Tetragonal IrPd2Zn5 from first principles

The starting structure is a calculated one from the Alexandria database (agm003479689).

Structure relaxed by r2SCAN in our DFT code. Relaxed separately: PBEsol (our DFT code) and the machine-learned potential PET-OMat-S.

Computing times, on virtual CPUs of a shared AMD EPYC server
Method | k-points | One run
r2SCAN (our DFT code) | 10×10×10 | 63 s on 1 CPU
r2SCAN (VASP) | 10×10×10 | not given
PBEsol (our DFT code) | 10×10×10 | 44 s on 1 CPU
SCAN+rVV10 (VASP) | 10×10×10 | not given
r2SCAN+D3(BJ) (our DFT code) | 10×10×10 | 32 s on 1 CPU
HSE06 (our DFT code) | 10×10×10 | 46 s on 16 CPUs
PET-OMat-S | n/a | under 1 s on 1 CPU
One run is the wall time to compute the 8-atom cell from scratch, at fixed geometry with those k-points, plus any analysis of its bands, orbitals and charges, which differs between methods.

The density of states is a broadened average over interpolated bands, and can be 20% or more from the value at the Fermi level itself.

The crystal is tetragonal (I4/mmm). Its primitive cell in extended XYZ format, in Å:
8
Lattice="0 -3.9035 0 -3.9035 0 0 1.9517 -1.9517 -7.2528" pbc="T T T"
Zn -1.952 -1.952 0
Zn -1.952 -3.903 -5.416
Zn 0 -1.952 -1.837
Zn 0 -1.952 -5.416
Zn -1.952 -3.903 -1.837
Pd -1.952 -1.952 -3.68
Pd 0 -3.903 -3.573
Ir 0 0 0

At 0 K, PBEsol finds no imaginary vibration at the zone centre.

Property | r2SCAN | PBEsol | PET-OMat-S
Volume per atom (Å³) | 13.81 | 13.62 | 14.36
Bulk modulus (GPa) | n/a | 167 | 140
Density of states at E_F (states/eV per atom) | 0.25 | 0.26 | n/a
Shear modulus (GPa) | n/a | 63 | 49
Debye temperature from elasticity (K) | n/a | 332 | 296
Highest phonon at Γ (cm⁻¹) | n/a | 232 | 210

It has no band gap in r2SCAN. It has none in HSE06 either.